Computed properties of AlIn2Ga9Se12 (P31m)

AlIn2Ga9Se12 was derived from InGa3S4 (P3m1; itself made from GaS by substitution) by replacing S by Se, then replacing 33.3% of the In by Al in an ordered pattern.

How was it computed?
We optimised the atoms and lattice with plane-wave PBE+D3(BJ) in GPAW, keeping the symmetry. We then ran the hybrid PBE0@PBE (GPAW) on the result. For comparison we relaxed it with the machine-learned potential PET-OMAD-S+D3(BJ).

Computing times, on virtual CPUs of a shared server
Method | k-points | One run
PBE+D3(BJ) (GPAW) | 4×4×1 | 4.3 min on 2 CPUs
r2SCAN+D3(BJ) (VASP) | 4×4×1 | not given
PBE0@PBE (GPAW) | 2×2×1 | 91 s on 4 CPUs
PET-OMAD-S+D3(BJ) | n/a | under 1 s on 1 CPU
One run is the wall time to compute the 24-atom cell from scratch, at fixed geometry with those k-points, plus any analysis of its bands, orbitals and charges, which differs between methods.

Where are the atoms?
The crystal is trigonal, P31m (No. 157), with a = 6.596 Å, c = 16.253 Å. Its sites are Se 1a (0, 0, 0.1023), 2b (1/3, 2/3, 0.1013), 3c (0, 0.3205, 0.5930), 3c (0, 0.3234, 0.9046), 1a (0, 0, 0.3957), 2b (1/3, 2/3, 0.3971); Ga 3c (0, 0.3342, 0.1737), 3c (0, 0.3345, 0.3245), 1a (0, 0, 0.8210), 2b (1/3, 2/3, 0.8380); Al 1a (0, 0, 0.6643); In 2b (1/3, 2/3, 0.6781).

What does the calculation predict?
Property | Method and value
Band gap (eV) | PBE+D3(BJ) gives 0.84, PBE0@PBE gives 2.27
Formation energy (eV/atom) | PBE+D3(BJ) gives −0.553, PET-OMAD-S+D3(BJ) gives −0.503
Volume per atom (Å³) | PBE+D3(BJ) gives 25.52, PET-OMAD-S+D3(BJ) gives 23.69
Bulk modulus (GPa) | PET-OMAD-S+D3(BJ) gives 37

In PBE+D3(BJ) the gap is direct in this ordered cell; the valence edge is mainly Se p; the conduction edge is mainly Ga s and Se s.

What is known of its stability?
At 0 K, PET-OMAD-S+D3(BJ) finds no imaginary vibration at the zone centre. Its PBE+D3(BJ) energy of mixing from InGa3Se4 and AlGa3Se4 in the P3m1 structure is −5 meV/atom.